Crystal record: CaIrGaZn (R3m)

CaIrGaZn was built from CaIrGaAl (R3m) by replacing Al by Zn.

Method
Our DFT code relaxed the cell in r2SCAN, with our DFT code's soft PAW datasets, plane waves to 500 eV, Gaussian smearing of 0.1 eV. A copy was also relaxed with PBEsol (our DFT code).

Computing times, on virtual CPUs of a shared Intel Xeon server
Method | k-points | One run
r2SCAN (our DFT code) | 11×11×11 | 2.3 min on 1 CPU
PBEsol (our DFT code) | 11×11×11 | 92 s on 1 CPU
OFR2 (VASP) | 11×11×11 | not given
r2SCAN+rVV10 (VASP) | 11×11×11 | not given
HSE06 (our DFT code) | 9×9×9 | 96 s on 6 CPUs
One run is the wall time to compute the 4-atom cell from scratch, at fixed geometry with those k-points, plus any analysis of its bands, orbitals and charges, which differs between methods.

The plasma energy is the unscreened one, from the bands' slopes on the Fermi surface, which was sampled on a fine grid of its own, and not on the k-mesh. It is not the plasmon's energy, which is shifted by transitions between bands. Among metals that have been measured, Drude fits to optical data mostly come within 10% of such values for simple and noble metals. They are up to about 40% lower for transition metals and their compounds, and lower still for strongly correlated ones. The mean over directions is a root mean square, and can be far from the value in any one direction: here the values in the basal plane and along c differ by a factor of up to 3.0. Spin-orbit coupling can matter with Ir: in tests on metals with 5d elements, it lowered the plasma energy by 5% typically and 17% at most. The resistivity is only the part that phonons cause in a perfect, ordered crystal, by the Boltzmann equation with harmonic phonons and no thermal expansion. In tests, half of 74 compounds measured 1.1 to 2 times r2SCAN's value, or 1.2 to 2.1 times PBEsol's, in part from their defects. A quarter measured more, carbides often several times as much, and a few about a third less than was computed. Spin-orbit coupling is left out, and can matter with Ir: in tests with Ta, W, Re, Ir and Pt, leaving it out put the resistivity 4 to 36% low. The mean over directions is the inverse of the mean conductivity, and is near a polycrystal's value.

Structure
The crystal is trigonal, R3m (No. 160, hexagonal axes), with a = 4.285 Å, c = 15.658 Å. Its sites are Zn 3a (0, 0, 0.4602); Ca 3a (0, 0, 0.0022); Ga 3a (0, 0, 0.1960); Ir 3a (0, 0, 0.8158).

Stability
At 0 K, r2SCAN finds no imaginary vibration in a supercell of 256 atoms.

Properties
Method | Formation energy (eV/atom) | Volume per atom (Å³) | Resistivity from phonons at 300 K (mean over directions), in μΩ cm | Drude plasma energy (mean over directions), in eV
r2SCAN | −0.457 | 20.75 | 29.9 | 4.70
PBEsol | −0.365 | 20.32 | 30.6 | 4.68

It has no band gap in r2SCAN. It has none in HSE06 either.